Relaxed structures from a DFT study of interstitial Li in La2O3 (P-3m1)

They can include metastable forms and reference structures, such as a clean host or a free molecule. Learned potentials proposed many of the starting structures, and made any amorphous part.

A periodic cell (La24LiO36, charge +1), relaxed in r2SCAN:
61
Lattice="7.8705 0 -6.1266 -3.9353 6.8161 -6.1266 3.9353 6.8161 6.1266" pbc="T T T"
Li 3.95 6.808 -9.193
O 2.07 5.74 -8.295
O 5.801 5.743 -8.296
O 3.935 8.975 -8.295
La 3.935 4.463 -7.542
La 1.901 7.997 -7.545
La 5.976 7.995 -7.543
O 1.999 3.423 -6.166
O 5.903 3.412 -6.13
O 0.003 6.817 -6.128
O 5.906 10.226 -6.128
O 3.936 6.817 -6.014
La 7.872 2.355 -4.712
La -1.894 5.638 -4.718
La 5.832 12.458 -4.713
La 3.979 2.23 -4.583
La 2.002 5.689 -4.594
La 5.881 5.709 -4.595
La -0.06 9.071 -4.585
La 3.924 9.058 -4.595
La 7.887 9.152 -4.583
O 6.005 1.078 -3.963
O 7.858 4.55 -3.956
O 0.011 4.554 -3.955
O -2.072 7.894 -3.963
O 3.939 11.348 -3.954
O 7.875 11.482 -3.963
O 3.944 4.517 -3.943
O 1.939 7.962 -3.944
O 5.924 7.976 -3.945
O -0.011 2.302 -2.186
O 3.925 2.263 -2.174
O 1.964 5.688 -2.153
O 5.901 5.678 -2.154
O 9.82 5.659 -2.188
O -0.004 9.104 -2.176
O 3.94 9.091 -2.154
O 7.885 9.087 -2.174
O 1.997 12.494 -2.184
La 1.932 1.134 -1.535
La 3.928 4.546 -1.5
La 7.855 4.487 -1.546
La -0.045 4.59 -1.546
La 5.907 7.949 -1.503
La 9.86 7.925 -1.535
La 1.971 7.962 -1.502
La 0.013 11.395 -1.536
La 3.997 11.379 -1.547
O 1.937 3.399 0.035
O 5.9 3.381 -0.04
O -0.026 6.838 -0.039
O 3.937 6.82 -0.001
O 7.895 6.793 0.035
O 1.972 10.256 0.038
La 1.966 5.686 1.497
La 5.9 5.676 1.499
La 3.94 9.088 1.498
O 3.932 4.542 2.149
O 1.968 7.957 2.15
O 5.906 7.951 2.15
O 3.932 6.817 6.01

A periodic cell (La24LiO36, charge -1), relaxed in r2SCAN:
61
Lattice="7.8705 0 -6.1266 -3.9353 6.8161 -6.1266 3.9353 6.8161 6.1266" pbc="T T T"
O 1.988 5.694 -8.373
O 6.014 5.763 -8.256
O 3.92 9.088 -8.334
La 3.995 4.633 -7.662
La 1.935 7.966 -7.703
La 5.819 8.037 -7.519
O 0.003 6.824 -6.259
O 5.922 3.401 -6.181
O 3.828 6.891 -6.19
O 5.889 10.226 -6.178
O 1.948 3.53 -6.074
O -3.836 6.768 -6.081
O 1.863 10.167 -6.082
O 7.86 6.832 -6.037
La 3.963 2.301 -4.684
La -2.028 5.63 -4.711
La 2.042 5.666 -4.706
La -0.02 9.166 -4.701
La 5.907 12.464 -4.681
La 7.921 2.169 -4.627
La 3.812 9.104 -4.63
La 6.024 5.715 -4.543
La 7.827 8.98 -4.542
O 5.902 1.117 -4.032
O 7.917 4.395 -4.04
O 3.942 4.572 -3.981
O 5.745 8.007 -4.026
O 3.912 11.379 -4.033
O 7.887 11.359 -3.965
O 0.012 4.716 -3.912
O -1.848 7.867 -3.919
O 1.835 7.898 -3.917
Li -0.015 6.789 -3.001
O 3.921 2.287 -2.254
O 0.012 2.27 -2.194
O 3.931 9.113 -2.207
O 1.962 12.484 -2.25
O 5.798 5.582 -2.117
O 9.981 5.649 -2.132
O 1.847 5.748 -2.127
O 0.008 8.972 -2.133
O 7.822 9.242 -2.116
La 1.981 1.111 -1.58
La 7.9 4.645 -1.596
La 5.964 7.893 -1.591
La 9.743 7.936 -1.596
La 3.956 11.393 -1.578
La 3.84 4.554 -1.541
La 0.038 11.286 -1.54
La -0.02 4.438 -1.381
La 2.074 7.997 -1.393
O 1.97 3.291 -0.069
O 7.878 6.822 -0.05
O 2.083 10.295 -0.06
O 3.934 6.837 -0.049
La 5.863 5.699 1.441
La 4.002 9.205 1.503
La 1.891 5.782 1.575
O 5.923 7.969 2.091
O 2.083 8.074 2.091
O 3.917 4.541 2.153

A periodic cell (La24LiO36, atomic moments summing to 0.5 μB), relaxed in r2SCAN:
61
Lattice="7.8705 0 -6.1266 -3.9353 6.8161 -6.1266 3.9353 6.8161 6.1266" pbc="T T T"
O 1.992 5.689 -8.358
O 6.008 5.757 -8.278
O 3.923 9.093 -8.326
La 3.994 4.615 -7.67
La 1.937 7.959 -7.685
La 5.826 8.023 -7.537
O 0.002 6.822 -6.26
O 5.924 3.402 -6.182
O 3.868 6.871 -6.176
O 5.887 10.219 -6.18
O 1.959 3.497 -6.083
O -3.872 6.78 -6.089
O 1.894 10.19 -6.091
O 7.865 6.833 -6.037
La 3.955 2.294 -4.668
La -2.037 5.638 -4.725
La 2.045 5.658 -4.725
La -0.009 9.168 -4.719
La 5.902 12.472 -4.666
La 7.918 2.186 -4.62
La 5.999 5.707 -4.573
La 7.837 9.006 -4.569
La 3.831 9.098 -4.623
O 5.903 1.121 -4.013
O 7.903 4.435 -4.005
O 3.948 4.571 -3.977
O 5.788 7.992 -3.998
O 3.914 11.375 -4.015
O 7.882 11.35 -3.971
O 0.01 4.699 -3.934
O -1.855 7.88 -3.938
O 1.848 7.899 -3.937
Li -0.014 6.788 -3.032
O 0.009 2.273 -2.196
O 3.922 2.297 -2.236
O 9.93 5.656 -2.152
O 0.006 8.98 -2.154
O 3.936 9.106 -2.2
O 1.955 12.483 -2.233
O 5.83 5.624 -2.147
O 1.856 5.743 -2.15
O 7.845 9.194 -2.143
La 1.983 1.116 -1.557
La 7.886 4.614 -1.566
La 5.945 7.918 -1.562
La 9.774 7.941 -1.568
La 3.953 11.391 -1.564
La 3.86 4.569 -1.543
La 0.021 11.294 -1.544
La -0.017 4.451 -1.399
La 2.059 7.998 -1.414
O 1.965 3.335 -0.053
O 3.929 6.842 -0.051
O 7.875 6.821 -0.042
O 2.045 10.275 -0.047
La 5.873 5.698 1.457
La 3.987 9.188 1.503
La 1.905 5.765 1.554
O 2.052 8.045 2.125
O 5.917 7.97 2.114
O 3.91 4.548 2.151

A periodic cell (La24LiO36, charge +1), relaxed in r2SCAN:
61
Lattice="7.8705 0 -6.1266 -3.9353 6.8161 -6.1266 3.9353 6.8161 6.1266" pbc="T T T"
Li 3.999 7.017 -9.167
O 2.051 5.748 -8.264
O 5.833 5.763 -8.272
O 3.957 8.966 -8.247
La 3.944 4.512 -7.527
La 1.909 8.008 -7.497
La 6.007 8.009 -7.48
O 2.014 3.429 -6.114
O 5.927 3.437 -6.078
O -0.003 6.83 -6.096
O 1.983 10.21 -6.137
O 5.926 10.232 -6.101
O 3.951 6.787 -6.005
La 7.882 2.4 -4.722
La -1.891 5.651 -4.678
La 5.862 12.478 -4.659
La 4.001 2.244 -4.566
La 2.022 5.686 -4.574
La 5.894 5.714 -4.559
La -0.059 9.074 -4.556
La 3.936 9.081 -4.567
La 7.911 9.164 -4.555
O 6.045 1.097 -3.917
O 3.965 4.524 -3.896
O 0.024 4.565 -3.922
O 7.876 4.563 -3.915
O -2.086 7.908 -3.929
O 1.956 7.968 -3.928
O 5.936 7.989 -3.924
O 3.952 11.359 -3.923
O 7.888 11.475 -3.921
O 9.833 5.668 -2.158
O 0.013 9.107 -2.152
O 2.011 12.5 -2.163
O 0.007 2.316 -2.144
O 3.941 2.273 -2.145
O 1.985 5.694 -2.127
O 5.926 5.691 -2.112
O 3.959 9.102 -2.128
O 7.899 9.105 -2.142
La 1.949 1.136 -1.498
La 7.875 4.483 -1.5
La -0.025 4.609 -1.517
La 3.952 4.558 -1.459
La 9.869 7.935 -1.494
La 1.991 7.967 -1.472
La 5.93 7.965 -1.466
La 0.028 11.402 -1.494
La 4.001 11.387 -1.501
O 3.945 6.835 0.038
O 0.006 6.853 -0.003
O 1.954 3.414 0.066
O 7.921 6.821 0.07
O 1.984 10.258 0.06
La 1.987 5.702 1.525
La 5.913 5.686 1.52
La 3.962 9.098 1.529
O 3.948 4.544 2.18
O 1.988 7.969 2.194
O 5.927 7.96 2.186
O 3.942 6.815 6.038

A periodic cell (La24LiO36, charge +1), relaxed in r2SCAN:
61
Lattice="7.8705 0 -6.1266 -3.9353 6.8161 -6.1266 3.9353 6.8161 6.1266" pbc="T T T"
O 5.9 5.713 -8.322
O 1.912 5.791 -8.293
O 3.938 9.099 -8.307
La 3.902 4.664 -7.724
La 5.928 7.971 -7.648
La 2.095 8.003 -7.444
O 3.965 6.819 -6.169
O 7.837 6.864 -6.16
O 7.719 0.11 -6.108
O 1.902 3.446 -6.103
O 5.912 3.47 -6.107
O 2.12 10.308 -6.109
O 5.921 10.258 -6.131
O 0.004 6.606 -5.938
La 3.918 2.418 -5.049
La -0.016 9.063 -4.662
La 5.905 12.555 -4.656
La 7.765 2.309 -4.568
La -1.919 5.66 -4.607
La 1.925 5.669 -4.575
La 5.871 5.703 -4.627
La 7.865 9.126 -4.632
La 3.951 9.191 -4.586
O -2 7.974 -4.027
O 1.975 7.982 -4.003
O 5.905 7.979 -3.963
O 7.84 11.404 -3.97
O 5.62 1.204 -3.871
O 0.001 4.496 -3.886
O 3.923 4.455 -3.936
O 7.832 4.588 -3.948
O 3.936 11.469 -3.919
Li 3.904 0.621 -3.013
O -0.016 2.251 -2.197
O 5.843 5.672 -2.197
O 9.859 5.675 -2.237
O 0.002 9.098 -2.225
O 3.919 9.116 -2.179
O 1.997 5.697 -2.123
O 7.842 9.153 -2.092
O 1.956 12.579 -2.133
O 3.911 2.123 -1.662
La 5.858 7.925 -1.564
La 9.82 7.926 -1.59
La 3.935 4.481 -1.53
La -0.012 4.552 -1.473
La 7.863 4.589 -1.512
La 1.953 7.985 -1.511
La -0.002 11.353 -1.542
La 3.913 11.374 -1.458
La 1.797 1.179 -1.305
O 7.883 6.806 -0.108
O 1.767 3.439 0.023
O 1.934 10.238 -0.04
O 4.048 6.888 0.072
La 1.937 5.669 1.47
La 5.871 5.702 1.479
La 4.012 9.053 1.538
O 3.932 4.523 2.108
O 1.954 7.965 2.126
O 6.161 7.996 2.25

A periodic cell (La24LiO36, atomic moments summing to 0.5 μB), relaxed in r2SCAN:
61
Lattice="7.8705 0 -6.1266 -3.9353 6.8161 -6.1266 3.9353 6.8161 6.1266" pbc="T T T"
O 5.876 5.642 -8.304
O 1.899 5.685 -8.317
O 3.896 9.07 -8.286
La 3.874 4.548 -7.654
La 5.865 7.913 -7.659
La 1.916 7.983 -7.629
O 2.023 3.46 -6.131
O 3.928 6.829 -6.108
O -0.064 6.902 -6.085
O 5.876 10.173 -6.081
O 5.902 3.419 -6.038
La -0.202 8.999 -4.702
La 4.122 9.007 -4.703
La 7.787 2.265 -4.625
La 3.948 2.364 -4.623
La 5.961 5.644 -4.629
La -2.014 5.656 -4.631
La 1.979 5.765 -4.616
La 7.927 9.086 -4.63
La 5.847 12.491 -4.616
O 0.022 4.614 -3.982
O -2.078 7.903 -3.961
O 6.006 7.915 -3.972
O 1.96 8.17 -4.032
O 3.793 11.285 -4.006
O 7.816 11.366 -3.969
O 5.849 1.13 -3.935
O 7.907 4.527 -3.942
O 3.936 4.61 -3.946
Li 1.957 10.209 -3.797
O -0.031 2.337 -2.182
O 3.925 2.338 -2.155
O 9.886 5.645 -2.207
O 5.944 5.691 -2.181
O 1.989 5.77 -2.206
O -0.122 9.021 -2.202
O 4.056 9.04 -2.208
O 7.929 9.104 -2.178
O 1.952 12.647 -2.2
La 1.974 8.062 -1.558
La 0.069 11.32 -1.558
La 3.849 11.335 -1.559
La 1.938 1.2 -1.535
La 7.873 4.513 -1.503
La 0.022 4.617 -1.533
La 3.981 4.602 -1.507
La 9.876 7.917 -1.532
La 5.961 7.968 -1.531
O 5.919 3.472 -0.07
O 1.954 3.425 0.028
O 0.01 6.756 -0.003
O 4.025 6.839 0.033
O 7.877 6.816 0.016
O 11.735 6.855 0
O 1.964 10.236 0.085
La 5.904 5.885 1.428
La 2.008 5.652 1.508
La 3.931 9.157 1.495
O 4.083 4.463 2.107
O 2.007 7.924 2.147
O 5.905 8.078 2.161

A periodic cell (La24LiO36, atomic moments summing to 0.5 μB), relaxed in r2SCAN:
61
Lattice="7.8705 0 -6.1266 -3.9353 6.8161 -6.1266 3.9353 6.8161 6.1266" pbc="T T T"
O 5.938 5.619 -8.341
O 1.967 5.704 -8.339
O 4.027 9.102 -8.34
La 3.916 4.595 -7.653
La 5.923 7.861 -7.654
La 2.09 7.966 -7.653
O 5.95 3.405 -6.168
O 0.055 6.801 -6.17
O 3.979 6.808 -6.246
O 5.936 10.216 -6.167
O 2.001 3.472 -6.147
O -3.911 6.798 -6.112
O 7.849 6.768 -6.144
O 2.074 10.188 -6.142
La 7.962 2.247 -4.651
La -1.968 5.632 -4.651
La 5.936 12.541 -4.652
La 4.015 2.32 -4.615
La 1.986 5.612 -4.615
La 6.007 5.683 -4.616
La 0.072 9.021 -4.619
La 3.936 9.132 -4.613
La 7.846 9.078 -4.617
O 5.984 1.159 -3.987
O 0.017 4.465 -3.952
O 7.982 4.548 -3.953
O 4.005 4.592 -3.969
O -1.92 7.89 -3.997
O 2.042 7.891 -3.968
O 5.881 7.941 -3.967
O 7.865 11.368 -3.988
O 3.929 11.406 -3.944
O 4.085 2.328 -2.184
O 1.992 5.616 -2.169
O 6 5.683 -2.171
O 0.04 8.951 -2.187
O 3.936 9.122 -2.168
O 7.8 9.142 -2.183
O 0.047 2.092 -2.114
O 10.025 5.756 -2.125
O 1.861 12.569 -2.11
La 2.202 1.235 -1.455
La 0.029 4.477 -1.531
La 4.024 4.574 -1.513
La 7.967 4.555 -1.532
La 2.018 7.884 -1.513
La 5.888 7.965 -1.511
La 9.688 8.055 -1.451
La 0.04 11.127 -1.451
La 3.937 11.391 -1.526
O 2.071 3.33 -0.062
O 3.978 6.806 -0.091
O 7.943 6.896 -0.068
O 1.913 10.192 -0.06
La 2.1 5.711 1.553
La 5.862 5.725 1.556
La 3.969 8.977 1.552
O 3.991 4.388 2.19
O 1.881 8.006 2.19
O 6.069 8.024 2.184
Li 3.969 6.801 3.9

A periodic cell (La24LiO36, charge -1), relaxed in r2SCAN:
61
Lattice="7.8705 0 -6.1266 -3.9353 6.8161 -6.1266 3.9353 6.8161 6.1266" pbc="T T T"
O 2.024 5.659 -8.288
O 3.948 9.101 -8.336
O 6.057 5.779 -8.118
La 4.051 4.599 -7.621
La 1.988 7.922 -7.621
La 5.827 8.039 -7.502
O 0.012 6.855 -6.246
O 3.974 6.891 -6.16
O 5.899 10.244 -6.155
O 5.944 3.365 -6.14
O 1.9 3.458 -6.079
O 2.012 10.182 -6.063
O 7.79 13.585 -6.053
O 7.937 6.96 -5.934
La -2.106 5.644 -4.893
La 0.003 9.104 -4.701
La 7.889 2.216 -4.605
La 3.894 2.346 -4.578
La 1.988 5.579 -4.587
La 5.992 5.727 -4.636
La 3.87 9.076 -4.561
La 7.881 9.087 -4.552
La 5.895 12.5 -4.606
O 5.905 1.121 -3.972
O 7.912 4.524 -4.015
O 4.06 4.644 -4.024
O -0.145 4.812 -3.919
O -1.87 7.82 -3.945
O 1.91 7.926 -3.937
O 5.882 7.989 -3.926
O 3.937 11.362 -3.932
O 7.906 11.391 -3.902
Li -0.359 6.617 -3.044
O 4.08 2.277 -2.18
O 5.906 5.688 -2.175
O 9.826 5.673 -2.203
O -0.033 9.016 -2.193
O 1.931 12.483 -2.152
O -0.082 2.159 -2.119
O 1.851 5.841 -2.088
O 3.93 9.126 -2.146
O 7.835 9.126 -2.097
La 2.034 1.225 -1.62
La 3.832 4.551 -1.605
La -0.04 11.318 -1.589
La 7.851 4.568 -1.532
La 5.875 7.947 -1.473
La 9.787 7.939 -1.457
La 3.968 11.414 -1.519
La 0.103 4.373 -1.445
La 1.998 8.033 -1.414
O 2.005 3.328 -0.02
O 7.865 6.726 -0.046
O 3.931 6.837 -0.015
O 1.899 10.27 -0.01
La 5.888 5.643 1.479
La 1.976 5.772 1.502
La 4.033 9.207 1.609
O 3.914 4.521 2.139
O 5.931 7.85 2.095
O 1.985 8.007 2.21

A periodic cell (La48LiO72, charge +1), relaxed in r2SCAN:
121
Lattice="-11.8058 -6.8161 0 0 -13.6322 0 -7.8705 0 12.2532" pbc="T T T"
O -9.86 -17.04 0.021
O -5.918 -17.045 0.001
O -3.925 -13.652 0.02
O -11.804 -13.616 0.002
O -7.872 -13.632 0.011
O -9.826 -10.205 0.021
O -5.89 -10.233 0.002
O -1.955 -10.23 0.019
O -7.883 -6.825 0.018
O -3.934 -6.816 0.03
O -1.969 -3.392 0.019
La -11.809 -18.096 1.427
La -9.765 -7.992 1.423
La -2.035 -1.178 1.427
La -9.841 -14.753 1.514
La -5.914 -14.779 1.513
La -7.856 -11.365 1.513
La -3.901 -11.384 1.514
La -11.802 -11.316 1.514
La -5.887 -7.958 1.512
La -1.97 -7.935 1.514
La -7.911 -4.563 1.514
La -3.948 -4.554 1.512
O -11.809 -15.9 2.189
O -7.878 -15.912 2.165
O -1.869 -12.556 2.17
O -9.841 -12.485 2.166
O -5.893 -12.5 2.166
O -7.865 -9.087 2.188
O -3.929 -9.101 2.166
O -11.803 -8.968 2.17
O -9.943 -5.739 2.17
O -5.918 -5.678 2.165
O -1.958 -5.667 2.166
O -3.937 -2.277 2.189
Li -11.793 -6.825 3.063
O -11.803 -11.363 3.937
O -3.941 -11.361 3.937
O -7.869 -4.539 3.936
O -11.808 -18.292 3.957
O -13.771 -14.778 3.96
O -9.846 -14.78 3.96
O -5.888 -14.769 3.96
O -7.878 -11.345 3.959
O -13.67 -7.897 3.957
O -9.942 -7.889 3.956
O -5.914 -7.948 3.959
O -3.928 -4.537 3.959
La -11.81 -15.946 4.612
La -7.857 -15.894 4.612
La -13.771 -12.511 4.612
La -9.836 -12.512 4.612
La -5.92 -12.49 4.613
La -7.907 -9.062 4.61
La -3.95 -9.083 4.612
La -5.892 -5.67 4.612
La -3.897 -2.254 4.611
La -13.844 -19.275 4.697
La -11.803 -9.17 4.702
La -9.77 -5.636 4.701
O -13.785 -17.059 6.105
O -11.808 -13.646 6.125
O -7.87 -13.632 6.096
O -3.924 -13.624 6.108
O -13.751 -10.225 6.105
O -9.851 -10.217 6.107
O -5.917 -10.214 6.124
O -7.882 -6.796 6.104
O -3.936 -6.816 6.113
O -9.837 -3.422 6.108
O -5.89 -3.402 6.124
O -11.806 -6.815 6.212
La -13.777 -14.772 7.629
La -9.849 -14.776 7.62
La -15.737 -11.362 7.629
La -7.872 -11.347 7.621
La -13.751 -7.942 7.649
La -9.858 -7.937 7.65
La -5.905 -7.947 7.627
La -11.808 -4.569 7.649
La -5.891 -1.141 7.621
La -15.762 -18.166 7.659
La -11.806 -11.383 7.661
La -7.851 -4.531 7.66
O -15.746 -15.9 8.295
O -11.816 -15.919 8.283
O -13.775 -12.502 8.296
O -9.828 -12.504 8.285
O -5.916 -12.501 8.286
O -15.723 -9.089 8.283
O -11.804 -9.11 8.308
O -7.879 -9.071 8.283
O -13.793 -5.671 8.309
O -9.82 -5.667 8.308
O -5.898 -5.678 8.296
O -7.868 -2.258 8.286
O -15.759 -18.174 10.096
O -17.709 -14.762 10.083
O -13.78 -14.77 10.084
O -9.857 -14.78 10.07
O -15.738 -11.363 10.083
O -11.799 -11.376 10.096
O -7.873 -11.338 10.071
O -17.69 -7.961 10.072
O -13.761 -7.948 10.094
O -9.849 -7.942 10.094
O -11.808 -4.557 10.094
O -7.861 -4.528 10.096
La -17.732 -19.321 10.73
La -15.746 -15.902 10.75
La -11.826 -15.915 10.719
La -9.818 -12.51 10.731
La -15.722 -9.099 10.719
La -7.872 -9.065 10.72
La -7.869 -2.246 10.73
La -17.707 -12.493 10.75
La -13.774 -12.5 10.75
La -11.804 -9.101 10.758
La -13.785 -5.675 10.759
La -9.828 -5.671 10.759
O -7.874 -13.632 12.168

A periodic cell (La24LiO36, charge +1), relaxed in HSE06:
61
Lattice="7.8705 0 -6.1266 -3.9353 6.8161 -6.1266 3.9353 6.8161 6.1266" pbc="T T T"
Li 3.95 6.808 -9.193
O 2.071 5.741 -8.297
O 5.8 5.744 -8.298
O 3.935 8.974 -8.296
La 1.9 7.997 -7.55
La 3.935 4.462 -7.546
La 5.976 7.995 -7.548
O 1.999 3.423 -6.166
O 5.902 3.412 -6.13
O 0.003 6.817 -6.127
O 5.906 10.225 -6.128
O 3.937 6.818 -6.014
La 7.873 2.355 -4.708
La -1.895 5.638 -4.713
La 5.833 12.459 -4.708
La 3.978 2.23 -4.578
La 2.003 5.689 -4.59
La 5.881 5.71 -4.589
La -0.06 9.072 -4.58
La 3.923 9.058 -4.589
La 7.888 9.152 -4.579
O 6.005 1.079 -3.961
O 7.858 4.549 -3.954
O 0.011 4.555 -3.953
O -2.071 7.894 -3.962
O 3.94 11.348 -3.953
O 7.874 11.481 -3.961
O 3.945 4.516 -3.942
O 1.938 7.961 -3.943
O 5.924 7.977 -3.943
O -0.01 2.302 -2.188
O 3.925 2.263 -2.176
O 1.964 5.686 -2.155
O 5.901 5.678 -2.155
O 9.82 5.659 -2.189
O -0.003 9.105 -2.178
O 3.939 9.092 -2.155
O 7.885 9.085 -2.176
O 1.998 12.493 -2.186
La 7.855 4.486 -1.551
La -0.045 4.59 -1.551
La 3.998 11.379 -1.552
La 1.932 1.133 -1.54
La 3.929 4.546 -1.506
La 5.906 7.949 -1.507
La 9.861 7.925 -1.541
La 1.97 7.961 -1.507
La 0.013 11.395 -1.541
O 1.937 3.399 0.035
O 5.9 3.381 -0.04
O -0.026 6.838 -0.039
O 3.937 6.819 -0.001
O 7.896 6.794 0.034
O 1.973 10.256 0.038
La 1.965 5.686 1.502
La 5.901 5.676 1.503
La 3.94 9.089 1.503
O 3.932 4.543 2.151
O 1.969 7.956 2.152
O 5.906 7.951 2.152
O 3.932 6.817 6.01

A periodic cell (La24LiO36, net moment 1 μB), relaxed in HSE06:
61
Lattice="7.8705 0 -6.1266 -3.9353 6.8161 -6.1266 3.9353 6.8161 6.1266" pbc="T T T"
O 1.99 5.685 -8.359
O 6.01 5.752 -8.279
O 3.922 9.091 -8.324
La 3.99 4.608 -7.683
La 1.936 7.957 -7.696
La 5.825 8.02 -7.546
O 0.001 6.826 -6.264
O 5.926 3.409 -6.182
O 3.867 6.863 -6.176
O 5.889 10.216 -6.179
O 1.955 3.499 -6.084
O -3.866 6.785 -6.088
O 1.896 10.186 -6.088
O 7.866 6.829 -6.03
La 3.956 2.297 -4.661
La -2.033 5.64 -4.716
La 2.037 5.657 -4.711
La -0.009 9.166 -4.705
La 5.905 12.476 -4.66
La 7.921 2.191 -4.61
La 5.995 5.706 -4.562
La 7.837 9.007 -4.563
La 3.834 9.095 -4.613
O 5.905 1.127 -4.013
O 7.902 4.442 -4.002
O 3.945 4.573 -3.98
O 5.791 7.989 -3.995
O 7.885 11.349 -3.975
O 3.918 11.374 -4.014
O 0.005 4.698 -3.935
O -1.854 7.88 -3.938
O 1.849 7.897 -3.938
Li -0.014 6.786 -3.033
O 0.011 2.271 -2.196
O 3.927 2.299 -2.237
O 1.856 5.744 -2.15
O 9.925 5.66 -2.151
O 0.004 8.979 -2.154
O 3.935 9.111 -2.197
O 1.953 12.488 -2.234
O 5.834 5.626 -2.146
O 7.846 9.187 -2.144
La 1.988 1.12 -1.573
La 3.861 4.567 -1.556
La 7.886 4.61 -1.57
La 5.941 7.919 -1.567
La 9.779 7.945 -1.571
La 0.019 11.299 -1.555
La 3.947 11.397 -1.572
La -0.011 4.446 -1.411
La 2.056 7.998 -1.424
O 1.97 3.336 -0.052
O 3.924 6.842 -0.052
O 7.875 6.823 -0.048
O 2.039 10.275 -0.047
La 5.874 5.698 1.465
La 3.984 9.187 1.515
La 1.909 5.761 1.563
O 3.912 4.548 2.149
O 2.047 8.043 2.128
O 5.916 7.969 2.11

A periodic cell (La24LiO36, charge -1), relaxed in HSE06:
61
Lattice="7.8705 0 -6.1266 -3.9353 6.8161 -6.1266 3.9353 6.8161 6.1266" pbc="T T T"
O 1.985 5.693 -8.376
O 6.013 5.762 -8.257
O 3.919 9.087 -8.336
La 3.99 4.635 -7.67
La 1.935 7.964 -7.707
La 5.819 8.038 -7.528
O 0.001 6.825 -6.264
O 5.922 3.405 -6.182
O 3.825 6.891 -6.195
O 5.891 10.222 -6.179
O 1.948 3.539 -6.068
O -3.828 6.764 -6.074
O 1.858 10.162 -6.074
O 7.862 6.83 -6.037
La 3.966 2.307 -4.677
La -2.026 5.631 -4.704
La 2.041 5.668 -4.699
La -0.02 9.165 -4.694
La 5.91 12.46 -4.676
La 7.921 2.164 -4.622
La 3.81 9.106 -4.624
La 6.037 5.717 -4.531
La 7.824 8.967 -4.533
O 5.901 1.117 -4.029
O 7.921 4.389 -4.041
O 3.939 4.575 -3.977
O 5.738 8.003 -4.029
O 3.911 11.381 -4.031
O 7.89 11.356 -3.966
O 0.011 4.713 -3.913
O -1.847 7.869 -3.919
O 1.836 7.896 -3.918
Li -0.015 6.787 -3
O 3.923 2.288 -2.256
O 1.963 12.488 -2.252
O 0.015 2.269 -2.201
O 3.932 9.115 -2.208
O 5.795 5.577 -2.115
O 1.847 5.745 -2.128
O 9.987 5.65 -2.125
O 0.01 8.972 -2.134
O 7.821 9.247 -2.114
La 1.981 1.114 -1.584
La 7.902 4.657 -1.606
La 5.973 7.884 -1.602
La 9.731 7.934 -1.607
La 3.955 11.394 -1.582
La 3.84 4.551 -1.546
La 0.042 11.287 -1.544
La -0.022 4.433 -1.391
La 2.075 7.994 -1.404
O 1.972 3.287 -0.072
O 3.928 6.838 -0.051
O 2.086 10.299 -0.065
O 7.876 6.822 -0.049
La 5.857 5.699 1.448
La 4.006 9.205 1.507
La 1.882 5.792 1.59
O 5.924 7.969 2.093
O 2.085 8.084 2.09
O 3.913 4.54 2.156

A periodic cell (La24LiO36, charge +1), relaxed in DD-RSH-CAM:
61
Lattice="7.8705 0 -6.1266 -3.9353 6.8161 -6.1266 3.9353 6.8161 6.1266" pbc="T T T"
Li 3.95 6.808 -9.193
O 2.071 5.741 -8.298
O 5.8 5.744 -8.299
O 3.935 8.973 -8.297
La 3.935 4.462 -7.551
La 1.9 7.997 -7.555
La 5.977 7.995 -7.553
O 1.999 3.423 -6.166
O 5.902 3.412 -6.13
O 0.003 6.817 -6.127
O 5.906 10.225 -6.128
O 3.937 6.818 -6.014
La 7.873 2.355 -4.703
La -1.895 5.638 -4.708
La 5.833 12.459 -4.703
La 3.978 2.23 -4.573
La 2.003 5.689 -4.585
La 5.881 5.71 -4.584
La -0.06 9.072 -4.575
La 3.923 9.058 -4.585
La 7.888 9.152 -4.574
O 6.005 1.079 -3.96
O 7.858 4.549 -3.953
O 0.011 4.555 -3.952
O -2.071 7.894 -3.961
O 3.94 11.348 -3.952
O 7.874 11.481 -3.96
O 3.945 4.516 -3.941
O 1.938 7.961 -3.942
O 5.924 7.977 -3.942
O -0.01 2.302 -2.189
O 3.925 2.263 -2.177
O 1.964 5.686 -2.156
O 5.901 5.678 -2.156
O 9.82 5.659 -2.19
O -0.003 9.105 -2.179
O 3.939 9.092 -2.156
O 7.885 9.085 -2.177
O 1.998 12.493 -2.187
La 7.855 4.486 -1.555
La -0.045 4.59 -1.556
La 3.998 11.379 -1.557
La 1.932 1.133 -1.545
La 3.929 4.546 -1.511
La 5.906 7.949 -1.512
La 9.861 7.925 -1.546
La 1.97 7.961 -1.511
La 0.013 11.395 -1.546
O 1.937 3.399 0.035
O 5.9 3.381 -0.04
O -0.026 6.838 -0.039
O 3.937 6.819 -0.001
O 7.896 6.794 0.034
O 1.973 10.256 0.038
La 1.965 5.686 1.507
La 5.901 5.676 1.508
La 3.94 9.089 1.508
O 3.932 4.543 2.152
O 1.969 7.957 2.153
O 5.906 7.951 2.153
O 3.932 6.817 6.01
